K3MnSn2O7 (C2/c)

The starting structure is that of Cs3AlGe2O7 (C2/c), with Al replaced by Mn, Ge replaced by Sn, and Cs replaced by K.

Method
VASP relaxed the atoms and the lattice in PBE+U, with PBE PAW potentials (O, K_sv, Mn_pv, Sn_d), a 520 eV cutoff, Gaussian smearing of 0.05 eV, U = 3.9 eV on Mn d and 3×3×4 k-points along the computed cell's own vectors. r2SCAN was run once at that geometry, with no U, from the same starting spins. The spins are collinear and spin–orbit coupling is left out, so no moment has an orbital part. An atom's moment is the part within a sphere round it, so the atoms' moments needn't add up to the cell's. In a test, such moments on V to Ni lay typically 0.2 to 0.4 μB from measured ordered moments. In a test, a search of spin orders like the one below ended with antiparallel spins for three in four known antiferromagnets, and with parallel ones for seven in eight ferromagnets.

Computing times, on virtual CPUs of a shared Intel Xeon server
Method | k-points | Work | Runs | Total CPU time
PBE+U (VASP) | 3×3×4 | 1 cell of 26 atoms, relaxed | 6 | 5.5 h
r2SCAN (VASP) | 3×3×4 | 1 cell of 26 atoms, fixed geometry | 1 | 2.3 h
A total includes any relaxation, mostly from another method's geometry, and further runs for band edges, spin states, other properties or references, whose cells and meshes can differ.

A machine-learned potential finds that the relaxed structure, once disturbed, distorts and gains about 24 meV per atom or more. The atoms moved far, or the cell changed much in shape, as it relaxed. So its bonds may not be those of the starting structure. The PBE+U formation energy is against the pure elements, each relaxed by the same method but with no U on Mn. It includes the fitted corrections of Wang et al. (2021) that the Materials Project uses: −0.687 eV for each O and −1.668 eV for each Mn. In a test on known compounds, such values lay typically 0.05 eV per atom from measured enthalpies, and over 0.18 in one case of ten. It doesn't show whether the crystal is stable against other compounds.

Structure
The crystal is monoclinic (C2/c). Its 26-atom cell in JSON:
{"lattice_angstrom": [[4.1849, -9.6321, 0.1246], [4.1849, 9.6321, 0.1246], [-3.7936, 0.0, 6.2251]], "species": ["O", "O", "O", "O", "O", "O", "O", "O", "O", "O", "O", "O", "O", "O", "K", "K", "K", "K", "K", "K", "Mn", "Mn", "Sn", "Sn", "Sn", "Sn"], "fractional": [[0.2821, 0.3121, 0.661], [0.3121, 0.2821, 0.161], [0.5164, 0.7545, 0.4486], [0.6879, 0.7179, 0.839], [0.0764, 0.7587, 0.4771], [0.4836, 0.2455, 0.5514], [0.7587, 0.0764, 0.9771], [0.7545, 0.5164, 0.9486], [0.6682, 0.3318, 0.25], [0.7179, 0.6879, 0.339], [0.2413, 0.9236, 0.0229], [0.3318, 0.6682, 0.75], [0.9236, 0.2413, 0.5229], [0.2455, 0.4836, 0.0514], [0.4491, 0.0455, 0.7741], [0.0404, 0.9596, 0.75], [0.0455, 0.4491, 0.2741], [0.9596, 0.0404, 0.25], [0.9545, 0.5509, 0.7259], [0.5509, 0.9545, 0.2259], [0.5469, 0.4531, 0.75], [0.4531, 0.5469, 0.25], [0.1795, 0.407, 0.7491], [0.593, 0.8205, 0.7509], [0.407, 0.1795, 0.2491], [0.8205, 0.593, 0.2509]]}

Spin moments in μB, in the same order of atoms:
PBE+U: −0.01 0.01 −0.01 −0.01 0.00 0.01 0.00 0.01 −0.01 0.01 0.00 0.01 0.00 −0.01 0.00 0.00 0.00 0.00 0.00 0.00 3.79 −3.79 0.00 0.00 0.00 0.00
r2SCAN: 0.02 −0.02 −0.04 0.02 0.00 0.04 0.00 0.04 −0.01 −0.02 0.00 0.01 0.00 −0.04 0.00 0.00 0.00 0.00 0.00 0.00 3.63 −3.63 0.00 0.00 0.00 0.00

Results
Net spin moment of the 26-atom cell: PBE+U gives 0.00 μB, r2SCAN gives 0.00 μB
Formation energy: PBE+U gives −1.872 eV/atom
Volume: PBE+U gives 19.65 Å³ per atom

In PBE+U the state given has antiparallel spins that cancel, and a gap at the computed k-points. Its spins started with sizes of 5 μB on Mn. The crystal was first relaxed from a start with parallel spins, and one other pattern of signs was then tried at that geometry. That lay 2 meV per atom of Mn below the first state, so it was relaxed in its turn and is the one given. The first had parallel spins, with a net moment of 8.00 μB for this cell. So small a difference leaves the true order open. The relaxation kept the symmetry of the atoms and their starting spins. Any distortions of under 0.02 Å were then averaged out.